Computed properties of Ga5Al3Sb6As2 (Cm)

Ga5Al3Sb6As2 was built from Ga5Al3P6As2 (Cm; itself made from GaP by substitution) by replacing P by Sb.

r2SCAN: meta-GGA DFT (VASP), gave the structure
HSE06: hybrid DFT (VASP), at the r2SCAN geometry
PBEsol: plane-wave DFT (Quantum ESPRESSO), relaxed for itself

Computing times, on virtual CPUs of a shared AMD EPYC server
Method | k-points | One run
r2SCAN (VASP) | 6×6×2 | not given
PBEsol (Quantum ESPRESSO) | 6×6×2 | 8.8 min on 16 CPUs
HLE17 (VASP) | 6×6×2 | not given
rSCAN (GPAW) | 6×6×2 | not given
B1WC (VASP) | 4×4×1 | not given
HSE06 (VASP) | 4×4×1 | not given
One run is the wall time to compute the 16-atom cell from scratch, at fixed geometry with those k-points, plus any analysis of its bands, orbitals and charges, which differs between methods.

Spin-orbit coupling is left out of the properties listed below, though the crystal holds Sb.

data_Ga5Al3Sb6As2
_symmetry_space_group_name_H-M 'Cm'
_symmetry_Int_Tables_number 8
_cell_length_a 14.122
_cell_length_b 4.274
_cell_length_c 14.769
_cell_angle_alpha 90
_cell_angle_beta 100.17
_cell_angle_gamma 90
loop_
_atom_site_label
_atom_site_fract_x
_atom_site_fract_y
_atom_site_fract_z
Al1 0.5004 0 0.746
Al2 0.9875 0 0.4876
Al3 0.2428 0 0.3838
Sb1 0.3097 0 0.7113
Sb2 0.5574 0 0.5836
Sb3 0.317 0 0.2284
Sb4 0.5671 0 0.1014
Sb5 0.8152 0 0.9697
Sb6 0.0631 0 0.8445
Ga1 0.0041 0 0.0047
Ga2 0.252 0 0.8728
Ga3 0.7489 0 0.6125
Ga4 0.5082 0 0.2623
Ga5 0.7566 0 0.13
As1 0.8068 0 0.4632
As2 0.0633 0 0.3481

Band gap (eV): r2SCAN gives 0.83, HSE06 gives 1.17, PBEsol gives 0.44
Formation energy (eV/atom): r2SCAN gives −0.297, PBEsol gives −0.170
Volume per atom (Å³): r2SCAN gives 27.42, PBEsol gives 27.09
Harmonic-mean electron mass (m_e): PBEsol gives 0.037

In r2SCAN the gap is direct; the valence edge is mainly Sb p; the conduction edge is mainly Ga s and Sb s.

At 0 K, the machine-learned potential PET-OMat-S finds no imaginary vibration in a supercell of 64 atoms.